Relaxed structures: Mg2Zn3S5

In Mg2Zn3S5, one Mg atom in 8 (site 2 of 2) was replaced by Li, In or Sb. All runs used one cell of 40 atoms, in which the atoms and the lattice relaxed.

Mg2Zn3S5 (R3m), relaxed in r2SCAN:
{"group": "R3m", "cell": {"a": 3.887, "c": 47.667}, "sites": [["Mg", "3a", 0, 0, 0.134], ["Mg", "3a", 0, 0, 0.9995], ["S", "3a", 0, 0, 0.0824], ["S", "3a", 0, 0, 0.2166], ["S", "3a", 0, 0, 0.4854], ["S", "3a", 0, 0, 0.6842], ["S", "3a", 0, 0, 0.948], ["Zn", "3a", 0, 0, 0.2656], ["Zn", "3a", 0, 0, 0.5344], ["Zn", "3a", 0, 0, 0.7332]]}

Mg2Zn3S5 (R3m), relaxed in PBEsol:
{"group": "R3m", "cell": {"a": 3.867, "c": 47.509}, "sites": [["Mg", "3a", 0, 0, 0.1339], ["Mg", "3a", 0, 0, 0.9994], ["S", "3a", 0, 0, 0.0823], ["S", "3a", 0, 0, 0.2166], ["S", "3a", 0, 0, 0.4857], ["S", "3a", 0, 0, 0.6845], ["S", "3a", 0, 0, 0.9477], ["Zn", "3a", 0, 0, 0.2655], ["Zn", "3a", 0, 0, 0.5345], ["Zn", "3a", 0, 0, 0.7332]]}

Mg2Zn3S5 (R3m), relaxed in r2SCAN+D4:
{"group": "R3m", "cell": {"a": 3.873, "c": 47.5}, "sites": [["Mg", "3a", 0, 0, 0.0005], ["Mg", "3a", 0, 0, 0.8661], ["S", "3a", 0, 0, 0.052], ["S", "3a", 0, 0, 0.3158], ["S", "3a", 0, 0, 0.5146], ["S", "3a", 0, 0, 0.7834], ["S", "3a", 0, 0, 0.9176], ["Zn", "3a", 0, 0, 0.2668], ["Zn", "3a", 0, 0, 0.4656], ["Zn", "3a", 0, 0, 0.7344]]}

Li substituting for Mg (site 2 of 2) in Mg2Zn3S5 (R3m), 1 in 8, relaxed in r2SCAN:
{"group": "R3m", "cell": {"a": 7.732, "c": 47.838}, "sites": [["Li", "3a", 0, 0, 0.9986], ["Mg", "3a", 0, 0, 0.1338], ["Mg", "9b", 0.0032, 0.5016, 0.0002], ["Mg", "9b", 0.1667, 0.3334, 0.467], ["S", "3a", 0, 0, 0.0827], ["S", "3a", 0, 0, 0.2169], ["S", "3a", 0, 0, 0.4855], ["S", "3a", 0, 0, 0.6845], ["S", "3a", 0, 0, 0.9482], ["S", "9b", 0.0001, 0.5001, 0.4856], ["S", "9b", 0.0004, 0.5002, 0.0825], ["S", "9b", 0.0006, 0.5003, 0.2169], ["S", "9b", 0.0069, 0.5035, 0.6842], ["S", "9b", 0.1669, 0.3339, 0.2815], ["Zn", "3a", 0, 0, 0.2659], ["Zn", "3a", 0, 0, 0.5342], ["Zn", "3a", 0, 0, 0.7329], ["Zn", "9b", 0.0004, 0.5002, 0.5343], ["Zn", "9b", 0.0007, 0.5004, 0.7319], ["Zn", "9b", 0.1689, 0.3379, 0.5993]]}

Li substituting for Mg (site 2 of 2) in Mg2Zn3S5 (R3m), 1 in 8, relaxed in PBEsol:
{"group": "R3m", "cell": {"a": 7.687, "c": 47.679}, "sites": [["Li", "3a", 0, 0, 0.0018], ["Mg", "3a", 0, 0, 0.8663], ["Mg", "9b", 0.0001, 0.5, 0.8664], ["Mg", "9b", 0.1687, 0.3375, 0.3333], ["S", "3a", 0, 0, 0.0519], ["S", "3a", 0, 0, 0.3154], ["S", "3a", 0, 0, 0.5141], ["S", "3a", 0, 0, 0.783], ["S", "3a", 0, 0, 0.9175], ["S", "9b", 0.0006, 0.5003, 0.052], ["S", "9b", 0.1668, 0.3336, 0.8473], ["S", "9b", 0.167, 0.3339, 0.1164], ["S", "9b", 0.167, 0.334, 0.2511], ["S", "9b", 0.1716, 0.3433, 0.649], ["Zn", "3a", 0, 0, 0.2671], ["Zn", "3a", 0, 0, 0.4656], ["Zn", "3a", 0, 0, 0.7341], ["Zn", "9b", 0.0045, 0.5022, 0.7341], ["Zn", "9b", 0.1669, 0.3337, 0.7988], ["Zn", "9b", 0.1671, 0.3342, 0.6014]]}

Li substituting for Mg (site 2 of 2) in Mg2Zn3S5 (R3m), 1 in 8, relaxed in r2SCAN+D4:
{"group": "R3m", "cell": {"a": 7.703, "c": 47.659}, "sites": [["Li", "3a", 0, 0, 0.9986], ["Mg", "3a", 0, 0, 0.1338], ["Mg", "9b", 0.0033, 0.5017, 0.0001], ["Mg", "9b", 0.1667, 0.3333, 0.467], ["S", "3a", 0, 0, 0.0827], ["S", "3a", 0, 0, 0.2169], ["S", "3a", 0, 0, 0.4856], ["S", "3a", 0, 0, 0.6845], ["S", "3a", 0, 0, 0.9483], ["S", "9b", 0.0002, 0.5001, 0.4856], ["S", "9b", 0.0005, 0.5003, 0.2169], ["S", "9b", 0.0006, 0.5003, 0.0825], ["S", "9b", 0.0077, 0.5038, 0.6841], ["S", "9b", 0.1669, 0.3339, 0.2815], ["Zn", "3a", 0, 0, 0.2659], ["Zn", "3a", 0, 0, 0.5343], ["Zn", "3a", 0, 0, 0.7329], ["Zn", "9b", 0.0004, 0.5002, 0.5344], ["Zn", "9b", 0.0008, 0.5004, 0.7319], ["Zn", "9b", 0.169, 0.3379, 0.5993]]}

In substituting for Mg (site 2 of 2) in Mg2Zn3S5 (R3m), 1 in 8, spin-polarized, relaxed in r2SCAN:
{"group": "R3m", "cell": {"a": 7.781, "c": 48.241}, "sites": [["In", "3a", 0, 0, 0.9972], ["Mg", "3a", 0, 0, 0.1341], ["Mg", "9b", 0.1673, 0.3346, 0.3329], ["Mg", "9b", 0.168, 0.336, 0.4678], ["S", "3a", 0, 0, 0.083], ["S", "3a", 0, 0, 0.217], ["S", "3a", 0, 0, 0.4843], ["S", "3a", 0, 0, 0.6848], ["S", "3a", 0, 0, 0.9413], ["S", "9b", 0.0041, 0.5021, 0.2156], ["S", "9b", 0.1671, 0.3342, 0.2815], ["S", "9b", 0.1673, 0.3346, 0.8192], ["S", "9b", 0.1681, 0.3362, 0.4168], ["S", "9b", 0.1734, 0.3468, 0.0198], ["Zn", "3a", 0, 0, 0.2655], ["Zn", "3a", 0, 0, 0.5326], ["Zn", "3a", 0, 0, 0.7335], ["Zn", "9b", 0.0062, 0.5031, 0.264], ["Zn", "9b", 0.1669, 0.3337, 0.8677], ["Zn", "9b", 0.1682, 0.3364, 0.0682]]}

In substituting for Mg (site 2 of 2) in Mg2Zn3S5 (R3m), 1 in 8, spin-polarized, relaxed in PBEsol:
{"group": "R3m", "cell": {"a": 7.75, "c": 47.96}, "sites": [["In", "3a", 0, 0, 0.998], ["Mg", "3a", 0, 0, 0.1338], ["Mg", "9b", 0.1678, 0.3356, 0.3324], ["Mg", "9b", 0.1679, 0.3357, 0.4677], ["S", "3a", 0, 0, 0.0825], ["S", "3a", 0, 0, 0.2169], ["S", "3a", 0, 0, 0.4849], ["S", "3a", 0, 0, 0.6849], ["S", "3a", 0, 0, 0.943], ["S", "9b", 0.0027, 0.5014, 0.2158], ["S", "9b", 0.167, 0.334, 0.281], ["S", "9b", 0.1674, 0.3349, 0.8193], ["S", "9b", 0.168, 0.3359, 0.4165], ["S", "9b", 0.1738, 0.3476, 0.0196], ["Zn", "3a", 0, 0, 0.2653], ["Zn", "3a", 0, 0, 0.5331], ["Zn", "3a", 0, 0, 0.7336], ["Zn", "9b", 0.0053, 0.5026, 0.2641], ["Zn", "9b", 0.167, 0.3339, 0.8678], ["Zn", "9b", 0.1683, 0.3366, 0.0681]]}

In substituting for Mg (site 2 of 2) in Mg2Zn3S5 (R3m), 1 in 8, spin-polarized, relaxed in r2SCAN+D4:
{"group": "R3m", "cell": {"a": 7.753, "c": 48.073}, "sites": [["In", "3a", 0, 0, 0.0029], ["Mg", "3a", 0, 0, 0.866], ["Mg", "9b", 0.0013, 0.5006, 0.0005], ["Mg", "9b", 0.0029, 0.5014, 0.8656], ["S", "3a", 0, 0, 0.0588], ["S", "3a", 0, 0, 0.3152], ["S", "3a", 0, 0, 0.5157], ["S", "3a", 0, 0, 0.783], ["S", "3a", 0, 0, 0.917], ["S", "9b", 0.0009, 0.5004, 0.0518], ["S", "9b", 0.0014, 0.5007, 0.5141], ["S", "9b", 0.0029, 0.5015, 0.9165], ["S", "9b", 0.0133, 0.5067, 0.3135], ["S", "9b", 0.1688, 0.3377, 0.1178], ["Zn", "3a", 0, 0, 0.2665], ["Zn", "3a", 0, 0, 0.4675], ["Zn", "3a", 0, 0, 0.7345], ["Zn", "9b", 0.0004, 0.5002, 0.4656], ["Zn", "9b", 0.0031, 0.5016, 0.2651], ["Zn", "9b", 0.1699, 0.3399, 0.0694]]}

Sb substituting for Mg (site 2 of 2) in Mg2Zn3S5 (R3m), 1 in 8, spin-polarized, relaxed in r2SCAN:
{"group": "R3m", "cell": {"a": 7.763, "c": 48.595}, "sites": [["Mg", "3a", 0, 0, 0.8656], ["Mg", "9b", 0.0014, 0.5007, 0.9999], ["Mg", "9b", 0.0038, 0.5019, 0.8654], ["S", "3a", 0, 0, 0.0634], ["S", "3a", 0, 0, 0.3147], ["S", "3a", 0, 0, 0.5161], ["S", "3a", 0, 0, 0.7827], ["S", "3a", 0, 0, 0.9162], ["S", "9b", 0.0008, 0.5004, 0.0514], ["S", "9b", 0.0013, 0.5007, 0.5138], ["S", "9b", 0.0037, 0.5018, 0.9159], ["S", "9b", 0.0126, 0.5063, 0.3125], ["S", "9b", 0.1701, 0.3403, 0.1181], ["Sb", "3a", 0, 0, 0.0078], ["Zn", "3a", 0, 0, 0.2663], ["Zn", "3a", 0, 0, 0.4684], ["Zn", "3a", 0, 0, 0.7345], ["Zn", "9b", 0.0003, 0.5001, 0.4656], ["Zn", "9b", 0.0028, 0.5014, 0.2645], ["Zn", "9b", 0.1725, 0.345, 0.07]]}

Sb substituting for Mg (site 2 of 2) in Mg2Zn3S5 (R3m), 1 in 8, spin-polarized, relaxed in PBEsol:
{"group": "R3m", "cell": {"a": 7.717, "c": 48.417}, "sites": [["Mg", "3a", 0, 0, 0.8657], ["Mg", "9b", 0.0018, 0.5009, 0.0002], ["Mg", "9b", 0.0043, 0.5021, 0.8654], ["S", "3a", 0, 0, 0.0634], ["S", "3a", 0, 0, 0.3144], ["S", "3a", 0, 0, 0.5158], ["S", "3a", 0, 0, 0.7827], ["S", "3a", 0, 0, 0.9165], ["S", "9b", 0.0006, 0.5003, 0.0518], ["S", "9b", 0.0016, 0.5008, 0.5134], ["S", "9b", 0.0038, 0.5019, 0.9161], ["S", "9b", 0.0111, 0.5055, 0.3124], ["S", "9b", 0.1701, 0.3401, 0.118], ["Sb", "3a", 0, 0, 0.0077], ["Zn", "3a", 0, 0, 0.2663], ["Zn", "3a", 0, 0, 0.4683], ["Zn", "3a", 0, 0, 0.7347], ["Zn", "9b", 0.0001, 0.5001, 0.4653], ["Zn", "9b", 0.0029, 0.5015, 0.2645], ["Zn", "9b", 0.1724, 0.3448, 0.0699]]}

Sb substituting for Mg (site 2 of 2) in Mg2Zn3S5 (R3m), 1 in 8, spin-polarized, relaxed in r2SCAN+D4:
{"group": "R3m", "cell": {"a": 7.732, "c": 48.436}, "sites": [["Mg", "3a", 0, 0, 0.1345], ["Mg", "9b", 0.1673, 0.3346, 0.3334], ["Mg", "9b", 0.1687, 0.3375, 0.4679], ["S", "3a", 0, 0, 0.0838], ["S", "3a", 0, 0, 0.2174], ["S", "3a", 0, 0, 0.4838], ["S", "3a", 0, 0, 0.6853], ["S", "3a", 0, 0, 0.9363], ["S", "9b", 0.0073, 0.5037, 0.2152], ["S", "9b", 0.167, 0.334, 0.2819], ["S", "9b", 0.1673, 0.3347, 0.8196], ["S", "9b", 0.1686, 0.3371, 0.4174], ["S", "9b", 0.1726, 0.3452, 0.0209], ["Sb", "3a", 0, 0, 0.9919], ["Zn", "3a", 0, 0, 0.2655], ["Zn", "3a", 0, 0, 0.5315], ["Zn", "3a", 0, 0, 0.7337], ["Zn", "9b", 0.0121, 0.506, 0.2634], ["Zn", "9b", 0.1668, 0.3335, 0.8679], ["Zn", "9b", 0.168, 0.336, 0.0689]]}
